Relaxed structures: KInCl3

In KInCl3, every Cl atom was replaced by F, Br or I. Each began in the structure of KInCl3, and the atoms and the lattice relaxed within its symmetry.

KInCl3 (R3), relaxed in PBEsol (GPAW):
{"group": "R3", "cell": {"a": 7.478, "c": 18.981}, "sites": [["Cl", "9b", 0.0427, 0.4195, 0.0452], ["Cl", "9b", 0.0834, 0.7224, 0.8909], ["In", "3a", 0, 0, 0.2968], ["In", "3a", 0, 0, 0.7897], ["K", "3a", 0, 0, 0.002], ["K", "3a", 0, 0, 0.5109]]}

KInCl3 (R3), relaxed in LDA (our DFT code):
{"group": "R3", "cell": {"a": 7.357, "c": 18.434}, "sites": [["Cl", "9b", 0.0264, 0.6143, 0.4437], ["Cl", "9b", 0.0804, 0.377, 0.2864], ["In", "3a", 0, 0, 0.2101], ["In", "3a", 0, 0, 0.7032], ["K", "3a", 0, 0, 0.4888], ["K", "3a", 0, 0, 0.9996]]}

KInCl3 (R3), relaxed in WC (SIESTA):
{"group": "R3", "cell": {"a": 7.546, "c": 18.912}, "sites": [["Cl", "9b", 0.0252, 0.6083, 0.4436], ["Cl", "9b", 0.0855, 0.3779, 0.2873], ["In", "3a", 0, 0, 0.211], ["In", "3a", 0, 0, 0.7041], ["K", "3a", 0, 0, 0.488], ["K", "3a", 0, 0, 0.9966]]}

KInF3 (R3), relaxed in PBEsol (GPAW) (doubtful: two programs disagree under PBEsol):
{"group": "R3", "cell": {"a": 6.349, "c": 16.045}, "sites": [["F", "9b", 0.0317, 0.6165, 0.4396], ["F", "9b", 0.0924, 0.3885, 0.2909], ["In", "3a", 0, 0, 0.2179], ["In", "3a", 0, 0, 0.7056], ["K", "3a", 0, 0, 0.4844], ["K", "3a", 0, 0, 0.9929]]}

KInF3 (R3), relaxed in r2SCAN (our DFT code) (doubtful: two programs disagree under PBEsol):
{"group": "R3", "cell": {"a": 6.389, "c": 16.052}, "sites": [["F", "9b", 0.0341, 0.2747, 0.3757], ["F", "9b", 0.0819, 0.7137, 0.8944], ["In", "3a", 0, 0, 0.2946], ["In", "3a", 0, 0, 0.7801], ["K", "3a", 0, 0, 0.0065], ["K", "3a", 0, 0, 0.516]]}

KInF3 (R3), relaxed in LDA (our DFT code):
{"group": "R3", "cell": {"a": 6.244, "c": 15.517}, "sites": [["F", "9b", 0.031, 0.2757, 0.3772], ["F", "9b", 0.0782, 0.717, 0.8922], ["In", "3a", 0, 0, 0.2934], ["In", "3a", 0, 0, 0.7822], ["K", "3a", 0, 0, 0.0079], ["K", "3a", 0, 0, 0.5159]]}

KInF3 (R3), relaxed in WC (SIESTA):
{"group": "R3", "cell": {"a": 6.368, "c": 16.207}, "sites": [["F", "9b", 0.0339, 0.277, 0.3765], ["F", "9b", 0.0799, 0.7182, 0.8939], ["In", "3a", 0, 0, 0.2944], ["In", "3a", 0, 0, 0.7833], ["K", "3a", 0, 0, 0.0056], ["K", "3a", 0, 0, 0.5132]]}

KInBr3 (R3), relaxed in PBEsol (GPAW):
{"group": "R3", "cell": {"a": 7.851, "c": 19.8}, "sites": [["Br", "9b", 0.0349, 0.419, 0.0463], ["Br", "9b", 0.0849, 0.7294, 0.8884], ["In", "3a", 0, 0, 0.2969], ["In", "3a", 0, 0, 0.7918], ["K", "3a", 0, 0, 0.0033], ["K", "3a", 0, 0, 0.5114]]}

KInBr3 (R3), relaxed in r2SCAN (our DFT code):
{"group": "R3", "cell": {"a": 7.949, "c": 20.049}, "sites": [["Br", "9b", 0.0277, 0.6117, 0.4434], ["Br", "9b", 0.0834, 0.373, 0.2872], ["In", "3a", 0, 0, 0.2098], ["In", "3a", 0, 0, 0.7026], ["K", "3a", 0, 0, 0.4891], ["K", "3a", 0, 0, 0.9992]]}

KInBr3 (R3), relaxed in LDA (our DFT code):
{"group": "R3", "cell": {"a": 7.72, "c": 19.202}, "sites": [["Br", "9b", 0.0359, 0.4125, 0.0482], ["Br", "9b", 0.0801, 0.7252, 0.887], ["In", "3a", 0, 0, 0.2971], ["In", "3a", 0, 0, 0.7918], ["K", "3a", 0, 0, 0.0013], ["K", "3a", 0, 0, 0.5121]]}

KInBr3 (R3), relaxed in WC (SIESTA):
{"group": "R3", "cell": {"a": 7.926, "c": 19.581}, "sites": [["Br", "9b", 0.0209, 0.6025, 0.4465], ["Br", "9b", 0.0848, 0.3714, 0.2859], ["In", "3a", 0, 0, 0.2099], ["In", "3a", 0, 0, 0.7041], ["K", "3a", 0, 0, 0.4856], ["K", "3a", 0, 0, 0.9953]]}

KInI3 (R3), relaxed in PBEsol (GPAW):
{"group": "R3", "cell": {"a": 8.384, "c": 21.021}, "sites": [["I", "9b", 0.0158, 0.5977, 0.4476], ["I", "9b", 0.0837, 0.3588, 0.2853], ["In", "3a", 0, 0, 0.206], ["In", "3a", 0, 0, 0.7027], ["K", "3a", 0, 0, 0.4884], ["K", "3a", 0, 0, 0.9962]]}

KInI3 (R3), relaxed in r2SCAN (our DFT code):
{"group": "R3", "cell": {"a": 8.507, "c": 21.471}, "sites": [["I", "9b", 0.0216, 0.6069, 0.4454], ["I", "9b", 0.0805, 0.3637, 0.2858], ["In", "3a", 0, 0, 0.2071], ["In", "3a", 0, 0, 0.702], ["K", "3a", 0, 0, 0.4903], ["K", "3a", 0, 0, 0.9996]]}

KInI3 (R3), relaxed in LDA (our DFT code):
{"group": "R3", "cell": {"a": 8.231, "c": 20.536}, "sites": [["I", "9b", 0.0149, 0.6019, 0.4485], ["I", "9b", 0.077, 0.3583, 0.2838], ["In", "3a", 0, 0, 0.2057], ["In", "3a", 0, 0, 0.7023], ["K", "3a", 0, 0, 0.4888], ["K", "3a", 0, 0, 0.9986]]}

KInI3 (R3), relaxed in WC (SIESTA):
{"group": "R3", "cell": {"a": 8.475, "c": 20.68}, "sites": [["I", "9b", 0.0304, 0.4158, 0.0493], ["I", "9b", 0.0848, 0.7351, 0.8837], ["In", "3a", 0, 0, 0.2962], ["In", "3a", 0, 0, 0.7916], ["K", "3a", 0, 0, 0.0048], ["K", "3a", 0, 0, 0.5162]]}

KInBr3 (R3), held on the lattice of KInCl3, relaxed in HSE06 (our DFT code):
{"group": "R3", "cell": {"a": 7.588, "c": 19.651}, "sites": [["Br", "9b", 0.0229, 0.6138, 0.4447], ["Br", "9b", 0.0757, 0.3661, 0.2866], ["In", "3a", 0, 0, 0.2069], ["In", "3a", 0, 0, 0.7021], ["K", "3a", 0, 0, 0.4897], ["K", "3a", 0, 0, 0.9995]]}

KInBr3 (R3), held on the lattice of KInCl3, relaxed in PBEsol (GPAW):
{"group": "R3", "cell": {"a": 7.477, "c": 18.982}, "sites": [["Br", "9b", 0.0261, 0.4093, 0.0482], ["Br", "9b", 0.0786, 0.7293, 0.8846], ["In", "3a", 0, 0, 0.297], ["In", "3a", 0, 0, 0.7934], ["K", "3a", 0, 0, 0.0042], ["K", "3a", 0, 0, 0.5149]]}

KInBr3 (R3), held on the lattice of KInCl3, relaxed in r2SCAN (our DFT code):
{"group": "R3", "cell": {"a": 7.569, "c": 19.175}, "sites": [["Br", "9b", 0.0208, 0.6099, 0.4475], ["Br", "9b", 0.0751, 0.3633, 0.2856], ["In", "3a", 0, 0, 0.2069], ["In", "3a", 0, 0, 0.7026], ["K", "3a", 0, 0, 0.4858], ["K", "3a", 0, 0, 0.9977]]}

KInBr3 (R3), held on the lattice of KInCl3, relaxed in LDA (our DFT code):
{"group": "R3", "cell": {"a": 7.353, "c": 18.461}, "sites": [["Br", "9b", 0.0181, 0.6079, 0.4504], ["Br", "9b", 0.0661, 0.3653, 0.2819], ["In", "3a", 0, 0, 0.2084], ["In", "3a", 0, 0, 0.7019], ["K", "3a", 0, 0, 0.0024], ["K", "3a", 0, 0, 0.4828]]}

KInBr3 (R3), held on the lattice of KInCl3, relaxed in WC (SIESTA):
{"group": "R3", "cell": {"a": 7.546, "c": 18.912}, "sites": [["Br", "9b", 0.0333, 0.4071, 0.05], ["Br", "9b", 0.0801, 0.7311, 0.8831], ["In", "3a", 0, 0, 0.2962], ["In", "3a", 0, 0, 0.7902], ["K", "3a", 0, 0, 0.0026], ["K", "3a", 0, 0, 0.5194]]}
